Crystal record: K3Mn2F7 (I4/mmm)

The starting structure is Materials Project mp-554144.

Method
VASP relaxed the atoms and the lattice in PBE+U, with PBE PAW potentials (F, K_sv, Mn_pv), a 520 eV cutoff, Gaussian smearing of 0.05 eV, U = 3.9 eV on Mn d and 4×4×4 k-points along the computed cell's own vectors. r2SCAN was run once at that geometry, with no U, from the same starting spins. The spins are collinear and spin–orbit coupling is left out, so no moment has an orbital part. An atom's moment is the part within a sphere round it, so the atoms' moments needn't add up to the cell's. In a test, such moments on V to Ni lay typically 0.2 to 0.4 μB from measured ordered moments. In a test, a search of spin orders like the one below ended with antiparallel spins for three in four known antiferromagnets, and with parallel ones for seven in eight ferromagnets.

Computing times, on virtual CPUs of a shared Intel Xeon server
Method | k-points | Work | Runs | Total CPU time
PBE+U (VASP) | 4×4×4 | 1 cell of 24 atoms, relaxed | 8 | 9.2 h
r2SCAN (VASP) | 4×4×4 | 1 cell of 24 atoms, fixed geometry | 1 | 4.5 h
A total includes any relaxation, mostly from another method's geometry, and further runs for band edges, spin states, other properties or references, whose cells and meshes can differ.

The PBE+U formation energy is against the pure elements, each relaxed by the same method but with no U on Mn. It includes the fitted corrections of Wang et al. (2021) that the Materials Project uses: −0.462 eV for each F and −1.668 eV for each Mn. In a test on known compounds, such values lay typically 0.05 eV per atom from measured enthalpies, and over 0.18 in one case of ten. It doesn't show whether the crystal is stable against other compounds.

Structure
The crystal is tetragonal (I4/mmm). Its 24-atom cell in POSCAR format:
K3Mn2F7
1.0
4.2549 4.2549 0
-4.2549 4.2549 0
-2.1275 2.1275 10.9366
F K Mn
14 6 4
Direct
0 0 0
0.25 0.8464 0.8071
0.75 0.8464 0.8071
0.75 0.1536 0.1929
0.25 0.1536 0.1929
0.5 0.305 0.39
0.5 0.695 0.61
0.5 0.5 0
0.75 0.3464 0.8071
0.25 0.3464 0.8071
0.25 0.6536 0.1929
0.75 0.6536 0.1929
0 0.805 0.39
0 0.195 0.61
0.5 0.1857 0.6285
0.5 0.8143 0.3715
0.5 0 0
0 0.6857 0.6285
0 0.3143 0.3715
0 0.5 0
0.5 0.402 0.1961
0.5 0.598 0.8039
0 0.902 0.1961
0 0.098 0.8039

Spin moments in μB, in the same order of atoms:
PBE+U: 0.00 0.00 0.00 0.00 0.00 0.02 −0.02 0.00 0.00 0.00 0.00 0.00 −0.02 0.02 0.00 0.00 0.00 0.00 0.00 0.00 4.65 −4.65 −4.65 4.65
r2SCAN: 0.00 0.00 0.00 0.00 0.00 0.03 −0.03 0.00 0.00 0.00 0.00 0.00 −0.03 0.03 0.00 0.00 0.00 0.00 0.00 0.00 4.59 −4.59 −4.59 4.59

Results
Net spin moment of the 24-atom cell: PBE+U gives 0.00 μB, r2SCAN gives 0.00 μB
Formation energy: PBE+U gives −3.024 eV/atom
Volume: PBE+U gives 16.50 Å³ per atom

In PBE+U the state given has antiparallel spins that cancel, and a gap at the computed k-points. Its spins started with sizes of 5 μB on Mn. The cell was doubled to hold this order. The crystal was first relaxed from a start with parallel spins, and two other patterns of signs were then tried at that geometry. The lower lay 19 meV per atom of Mn below the first state, so it was relaxed in its turn and is the one given. The first had parallel spins, with a net moment of 20.00 μB for this cell. An order that wasn't tried may lie lower. The relaxation kept the symmetry of the atoms and their starting spins. Any distortions of under 0.02 Å were then averaged out.